Ag2NiMo2O8 (P-1)

The starting structure is that of Li2CuW2O8 (P-1), with Cu replaced by Ni, W replaced by Mo, and Li replaced by Ag.

VASP relaxed the atoms and the lattice in PBE+U, with PBE PAW potentials (O, Ni_pv, Mo_pv, Ag), a 520 eV cutoff, Gaussian smearing of 0.05 eV, U = 6.2 eV on Ni d, U = 4.38 eV on Mo d and 4×5×4 k-points along the computed cell's own vectors. r2SCAN was run once at that geometry, with no U, from the same starting spins. The spins are collinear and spin–orbit coupling is left out, so no moment has an orbital part. An atom's moment is the part within a sphere round it, so the atoms' moments needn't add up to the cell's. In a test, such moments on V to Ni lay typically 0.2 to 0.4 μB from measured ordered moments. In a test, a search of spin orders like the one below ended with antiparallel spins for three in four known antiferromagnets, and with parallel ones for seven in eight ferromagnets.

Computing times, on virtual CPUs of a shared Intel Xeon server
Method | k-points | Work | Runs | Total CPU time
PBE+U (VASP) | 4×5×4 | 1 cell of 13 atoms, relaxed | 11 | 5.1 h
r2SCAN (VASP) | 4×5×4 | 1 cell of 13 atoms, fixed geometry | 1 | 36 min
A total includes any relaxation, mostly from another method's geometry, and further runs for band edges, spin states, other properties or references, whose cells and meshes can differ.

The atoms moved far, or the cell changed much in shape, as it relaxed. So its bonds may not be those of the starting structure. The relaxed crystal lies within 0.1 Å of the higher symmetry C2/m. In a test of crystals so near a higher symmetry, about one in twenty had stopped over 1 meV per atom short of its minimum. The PBE+U formation energy is against the pure elements, each relaxed by the same method but with no U on Ni or Mo. It includes the fitted corrections of Wang et al. (2021) that the Materials Project uses: −0.687 eV for each O, −2.541 eV for each Ni and −3.202 eV for each Mo. In a test on known compounds, such values lay typically 0.05 eV per atom from measured enthalpies, and over 0.18 in one case of ten. It doesn't show whether the crystal is stable against other compounds.

The crystal is triclinic (P-1). Its 13-atom cell in extended XYZ format, in Å:
13
Lattice="5.9714 -0.6037 -0.0634 1.8415 5.7286 0.602 0.3473 2.5535 5.5306" pbc="T T T"
O 5.944 6.223 5.18
O 3.312 5.576 3.931
O 2.217 1.455 0.89
O 5.619 4.999 2.403
O 5.016 3.353 4.852
O 4.848 2.102 2.138
O 3.144 4.325 1.217
O 2.541 2.68 3.666
Ni 3.906 2.562 0.269
Mo 3.993 5.535 2.257
Mo 4.167 2.144 3.812
Ag 6.979 2.925 1.644
Ag 1.181 4.754 4.425

Spin moments in μB, in the same order of atoms:
PBE+U: 0.01 0.02 0.01 0.01 0.02 0.02 0.02 0.01 1.81 0.03 0.03 0.00 0.00
r2SCAN: 0.03 0.03 0.03 0.03 0.03 0.03 0.03 0.03 1.70 0.02 0.02 0.00 0.00

Net spin moment of the 13-atom cell: PBE+U gives 2.00 μB, r2SCAN gives 2.00 μB
Formation energy: PBE+U gives −1.503 eV/atom
Volume: PBE+U gives 14.30 Å³ per atom

In PBE+U the state given has parallel spins, and a gap at the computed k-points. Its spins started with sizes of 3 μB on Ni and 1 μB on Mo. The crystal was first relaxed from a start with parallel spins, and two other patterns of signs were then tried at that geometry. The first state is the one given. The nearest other had antiparallel spins that cancel, and lay within 1 meV per atom of Ni of it, above or below. So small a difference leaves the true order open. The relaxation kept the symmetry of the atoms and their starting spins. Any distortions of under 0.02 Å were then averaged out.